Relaxed structures: BaLaTi2O6

Shear strain was applied to BaLaTi2O6 between [001] and [110]. The strain is the decrease of the right angle between them, in hundredths of a radian. Only the atoms relaxed in the strained cells.

BaLaTi2O6 (Fm-3m), +1.12% shear strain between [001] and [110], relaxed in LDA:
{"group": "C2/m", "cell": {"a": 9.509, "b": 5.519, "c": 5.519, "beta": 124.84}, "sites": [["Ba", "2d", 0, 0.5, 0.5], ["La", "2a", 0, 0, 0], ["O", "2b", 0, 0.5, 0], ["O", "2c", 0, 0, 0.5], ["O", "4e", 0.25, 0.25, 0], ["O", "4f", 0.25, 0.25, 0.5], ["Ti", "4i", 0.25, 0, 0.7498]]}

BaLaTi2O6 (Fm-3m), +2.25% shear strain between [001] and [110], relaxed in LDA:
{"group": "C2/m", "cell": {"a": 9.459, "b": 5.519, "c": 5.52, "beta": 124.4}, "sites": [["Ba", "2d", 0, 0.5, 0.5], ["La", "2a", 0, 0, 0], ["O", "2b", 0, 0.5, 0], ["O", "2c", 0, 0, 0.5], ["O", "4e", 0.25, 0.25, 0], ["O", "4f", 0.25, 0.25, 0.5], ["Ti", "4i", 0.25, 0, 0.7496]]}

BaLaTi2O6 (Fm-3m), +3.38% shear strain between [001] and [110], relaxed in LDA:
{"group": "C2/m", "cell": {"a": 9.408, "b": 5.519, "c": 5.52, "beta": 123.97}, "sites": [["Ba", "2d", 0, 0.5, 0.5], ["La", "2a", 0, 0, 0], ["O", "2b", 0, 0.5, 0], ["O", "2c", 0, 0, 0.5], ["O", "4e", 0.25, 0.25, 0], ["O", "4f", 0.25, 0.25, 0.5], ["Ti", "4i", 0.25, 0, 0.7494]]}
